Relaxed structures: GaAl4N5

In GaAl4N5, a fraction x of the Ga atoms was replaced by In. Every composition used one cell of 20 atoms with 2 of these sites, and the atoms and the lattice relaxed.

GaAl4N5 (I4/m), relaxed in LDA (VASP):
{"group": "I4/m", "cell": {"a": 6.415, "c": 4.052}, "sites": [["Al", "8h", 0.1016, 0.6992, 0], ["Ga", "2b", 0, 0, 0.5], ["N", "2a", 0, 0, 0], ["N", "8h", 0.1034, 0.6946, 0.5]]}

GaAl4N5 (I4/m), relaxed in MS0 (VASP):
{"group": "I4/m", "cell": {"a": 6.444, "c": 4.068}, "sites": [["Al", "8h", 0.102, 0.6992, 0], ["Ga", "2b", 0, 0, 0.5], ["N", "2a", 0, 0, 0], ["N", "8h", 0.1041, 0.6937, 0.5]]}

InGaAl8N10 (P4/m), relaxed in PBEsol (Quantum ESPRESSO):
{"group": "P4/m", "cell": {"a": 6.541, "c": 4.151}, "sites": [["Al", "4j", 0.1037, 0.307, 0], ["Al", "4k", 0.2027, 0.6014, 0.5], ["Ga", "1c", 0.5, 0.5, 0], ["In", "1b", 0, 0, 0.5], ["N", "1a", 0, 0, 0], ["N", "1d", 0.5, 0.5, 0.5], ["N", "4j", 0.1953, 0.6062, 0], ["N", "4k", 0.1094, 0.3181, 0.5]]}

InGaAl8N10 (P4/m), relaxed in r2SCAN (VASP):
{"group": "P4/m", "cell": {"a": 6.531, "c": 4.147}, "sites": [["Al", "4j", 0.1037, 0.3071, 0], ["Al", "4k", 0.2028, 0.6007, 0.5], ["Ga", "1c", 0.5, 0.5, 0], ["In", "1b", 0, 0, 0.5], ["N", "1a", 0, 0, 0], ["N", "1d", 0.5, 0.5, 0.5], ["N", "4j", 0.195, 0.6062, 0], ["N", "4k", 0.11, 0.3182, 0.5]]}

InGaAl8N10 (P4/m), relaxed in LDA (VASP):
{"group": "P4/m", "cell": {"a": 6.499, "c": 4.123}, "sites": [["Al", "4j", 0.1036, 0.307, 0], ["Al", "4k", 0.2027, 0.6014, 0.5], ["Ga", "1c", 0.5, 0.5, 0], ["In", "1b", 0, 0, 0.5], ["N", "1a", 0, 0, 0], ["N", "1d", 0.5, 0.5, 0.5], ["N", "4j", 0.1954, 0.6061, 0], ["N", "4k", 0.1093, 0.3181, 0.5]]}

InGaAl8N10 (P4/m), relaxed in MS0 (VASP):
{"group": "P4/m", "cell": {"a": 6.526, "c": 4.15}, "sites": [["Al", "4j", 0.1043, 0.307, 0], ["Al", "4k", 0.2029, 0.6012, 0.5], ["Ga", "1c", 0.5, 0.5, 0], ["In", "1b", 0, 0, 0.5], ["N", "1a", 0, 0, 0], ["N", "1d", 0.5, 0.5, 0.5], ["N", "4j", 0.1943, 0.6065, 0], ["N", "4k", 0.1104, 0.3186, 0.5]]}

InAl4N5 (I4/m), relaxed in HSE06 (VASP):
{"group": "I4/m", "cell": {"a": 6.592, "c": 4.211}, "sites": [["Al", "8h", 0.1018, 0.6966, 0], ["In", "2b", 0, 0, 0.5], ["N", "2a", 0, 0, 0], ["N", "8h", 0.1119, 0.683, 0.5]]}

InAl4N5 (I4/m), relaxed in PBEsol (Quantum ESPRESSO):
{"group": "I4/m", "cell": {"a": 6.616, "c": 4.218}, "sites": [["Al", "8h", 0.1026, 0.6965, 0], ["In", "2b", 0, 0, 0.5], ["N", "2a", 0, 0, 0], ["N", "8h", 0.1117, 0.6828, 0.5]]}

InAl4N5 (I4/m), relaxed in r2SCAN (VASP):
{"group": "I4/m", "cell": {"a": 6.605, "c": 4.218}, "sites": [["Al", "8h", 0.1019, 0.6965, 0], ["In", "2b", 0, 0, 0.5], ["N", "2a", 0, 0, 0], ["N", "8h", 0.112, 0.6827, 0.5]]}

InAl4N5 (I4/m), relaxed in LDA (VASP):
{"group": "I4/m", "cell": {"a": 6.572, "c": 4.19}, "sites": [["Al", "8h", 0.1025, 0.6964, 0], ["In", "2b", 0, 0, 0.5], ["N", "2a", 0, 0, 0], ["N", "8h", 0.1117, 0.6829, 0.5]]}

InAl4N5 (I4/m), relaxed in MS0 (VASP):
{"group": "I4/m", "cell": {"a": 6.599, "c": 4.226}, "sites": [["Al", "8h", 0.1025, 0.6967, 0], ["In", "2b", 0, 0, 0.5], ["N", "2a", 0, 0, 0], ["N", "8h", 0.1123, 0.6822, 0.5]]}
